Crystal record: VTiTaGe3 (Imm2)

This crystal was derived from VTiTaC3 (Imm2; itself made from TaC by substitution) by replacing C by Ge.

Method
VASP relaxed the cell in r2SCAN, with PBE PAW potentials (Ti_sv, V_sv, Ge_d, Ta_pv), a 520 eV cutoff, Gaussian smearing of 0.1 eV. That geometry also served for WC (Quantum ESPRESSO). A copy was also relaxed with PBEsol (VASP) and the machine-learned potential PET-OMat-S.

Computing times, on virtual CPUs of a shared Intel Xeon server
Method | k-points | One run
r2SCAN (VASP) | 10×10×10 | not given
r2SCAN (GPAW) | 10×10×10 | 13 min on 8 CPUs
PBEsol (VASP) | 10×10×10 | not given
WC (Quantum ESPRESSO) | 10×10×10 | not given
MS2 (VASP) | 10×10×10 | not given
PET-OMat-S | n/a | under 1 s on 1 CPU
One run is the wall time to compute the 6-atom cell from scratch, at fixed geometry with those k-points, plus any analysis of its bands, orbitals and charges, which differs between methods.

A machine-learned potential finds that this structure, once disturbed, distorts and gains at least 90 meV per atom. Bulk VTiTaGe3 was computed without spin, since parallel spins gain little or nothing in it. At its relaxed geometry under PBEsol, an antiparallel start keeps its moments and ends about 5 meV per magnetic atom lower, which may be the k-mesh's error, so whether it is magnetic is left open. The density of states is a broadened average over interpolated bands, and can be 20% or more from the value at the Fermi level itself.

Structure
The crystal is orthorhombic (Imm2). Its primitive cell in JSON:
{"lattice_angstrom": [[-3.6403, 0.0, 0.0], [0.0, 5.1499, 0.0], [1.8201, -2.575, -5.4247]], "species": ["Ge", "Ge", "Ge", "Ti", "V", "Ta"], "fractional": [[0.006, 0.506, 0.0121], [0.6691, 0.1691, 0.3381], [0.3243, 0.8243, 0.6486], [0.3381, 0.3381, 0.6762], [0.6677, 0.6677, 0.3354], [0.9948, 0.9948, 0.9897]]}

Properties
Property | Method and value
Formation energy (eV/atom) | r2SCAN gives −0.136, PBEsol gives −0.148, PET-OMat-S gives −0.104
Volume per atom (Å³) | r2SCAN gives 16.95, PBEsol gives 16.55, PET-OMat-S gives 17.16
Density of states at E_F (states/eV per atom) | r2SCAN gives 0.74, PBEsol gives 0.79, WC gives 0.82

It has no band gap in r2SCAN.

Stability
At 0 K, PET-OMat-S finds it unstable, with imaginary vibration at the zone centre (down to 59i cm⁻¹).